Relaxed structures: Zn2Sn2As3Sb

In Zn2Sn2As3Sb, every Zn atom was replaced by Cu or Hg. Each began in the structure of Zn2Sn2As3Sb, and the atoms and the lattice relaxed within its symmetry.

Zn2Sn2As3Sb (C2), relaxed in PBEsol (our DFT code):
{"group": "C2", "cell": {"a": 13.332, "b": 5.948, "c": 5.952, "beta": 116.4}, "sites": [["As", "2b", 0, 0.2087, 0.5], ["As", "4c", 0.2497, 0.7368, 0.7725], ["Sb", "2a", 0, 0.7697, 0], ["Sn", "4c", 0.1276, 0.476, 0.3869], ["Zn", "4c", 0.1315, 0.0001, 0.8671]]}

Zn2Sn2As3Sb (C2), relaxed in BEEF-vdW (VASP):
{"group": "C2", "cell": {"a": 13.661, "b": 6.1, "c": 6.104, "beta": 116.41}, "sites": [["As", "2b", 0, 0.2124, 0.5], ["As", "4c", 0.2498, 0.7365, 0.7698], ["Sb", "2a", 0, 0.7668, 0], ["Sn", "4c", 0.1276, 0.4765, 0.3868], ["Zn", "4c", 0.131, 0.9995, 0.8667]]}

Zn2Sn2As3Sb (C2), relaxed in LDA (SIESTA):
{"group": "C2", "cell": {"a": 13.333, "b": 5.928, "c": 5.941, "beta": 116.46}, "sites": [["As", "2b", 0, 0.7919, 0.5], ["As", "4c", 0.2497, 0.2632, 0.7271], ["Sb", "2a", 0, 0.2292, 0], ["Sn", "4c", 0.1271, 0.5238, 0.8682], ["Zn", "4c", 0.1319, 0.0004, 0.3964]]}

Cu2Sn2As3Sb (C2), relaxed in PBEsol (our DFT code):
{"group": "C2", "cell": {"a": 12.91, "b": 5.846, "c": 5.759, "beta": 114.57}, "sites": [["As", "2b", 0, 0.1881, 0.5], ["As", "4c", 0.2475, 0.7288, 0.7926], ["Cu", "4c", 0.1333, 0.0076, 0.8618], ["Sb", "2a", 0, 0.7911, 0], ["Sn", "4c", 0.1297, 0.4761, 0.3858]]}

Cu2Sn2As3Sb (C2), relaxed in BEEF-vdW (VASP):
{"group": "C2", "cell": {"a": 13.214, "b": 5.991, "c": 5.948, "beta": 114.78}, "sites": [["As", "2b", 0, 0.1921, 0.5], ["As", "4c", 0.2479, 0.7283, 0.7875], ["Cu", "4c", 0.1335, 0.0073, 0.8621], ["Sb", "2a", 0, 0.7882, 0], ["Sn", "4c", 0.1292, 0.4763, 0.3854]]}

Cu2Sn2As3Sb (C2), relaxed in LDA (SIESTA):
{"group": "C2", "cell": {"a": 12.905, "b": 5.824, "c": 5.733, "beta": 114.33}, "sites": [["As", "2b", 0, 0.1892, 0.5], ["As", "4c", 0.2471, 0.7277, 0.7922], ["Cu", "4c", 0.1331, 0.0084, 0.8609], ["Sb", "2a", 0, 0.7905, 0], ["Sn", "4c", 0.1297, 0.4761, 0.3845]]}

Hg2Sn2As3Sb (C2), relaxed in BEEF-vdW (VASP):
{"group": "C2", "cell": {"a": 14.048, "b": 6.395, "c": 6.426, "beta": 116.65}, "sites": [["As", "2b", 0, 0.2442, 0.5], ["As", "4c", 0.2481, 0.2328, 0.2545], ["Hg", "4c", 0.1296, 0.996, 0.8601], ["Sb", "2a", 0, 0.7424, 0], ["Sn", "4c", 0.1286, 0.48, 0.3865]]}

Hg2Sn2As3Sb (C2), relaxed in r2SCAN (our DFT code):
{"group": "C2", "cell": {"a": 13.751, "b": 6.244, "c": 6.262, "beta": 116.58}, "sites": [["As", "2b", 0, 0.239, 0.5], ["As", "4c", 0.2496, 0.2351, 0.2538], ["Hg", "4c", 0.1301, 0.9987, 0.8661], ["Sb", "2a", 0, 0.7417, 0], ["Sn", "4c", 0.1285, 0.478, 0.3879]]}

Hg2Sn2As3Sb (C2), relaxed in HISS (our DFT code):
{"group": "C2", "cell": {"a": 13.641, "b": 6.189, "c": 6.206, "beta": 116.57}, "sites": [["As", "2b", 0, 0.2397, 0.5], ["As", "4c", 0.25, 0.2361, 0.2552], ["Hg", "4c", 0.1295, 0.999, 0.8679], ["Sb", "2a", 0, 0.7388, 0], ["Sn", "4c", 0.1287, 0.4778, 0.3885]]}

Hg2Sn2As3Sb (C2), relaxed in HSE06 (our DFT code):
{"group": "C2", "cell": {"a": 13.736, "b": 6.237, "c": 6.254, "beta": 116.56}, "sites": [["As", "2b", 0, 0.2393, 0.5], ["As", "4c", 0.2498, 0.2356, 0.2544], ["Hg", "4c", 0.1296, 0.9988, 0.8671], ["Sb", "2a", 0, 0.7399, 0], ["Sn", "4c", 0.1286, 0.478, 0.3881]]}

Hg2Sn2As3Sb (C2), relaxed in LDA (SIESTA):
{"group": "C2", "cell": {"a": 13.688, "b": 6.178, "c": 6.181, "beta": 116.44}, "sites": [["As", "2b", 0, 0.2327, 0.5], ["As", "4c", 0.2495, 0.7367, 0.7498], ["Hg", "4c", 0.1304, 0.9999, 0.8695], ["Sb", "2a", 0, 0.744, 0], ["Sn", "4c", 0.1282, 0.4771, 0.388]]}
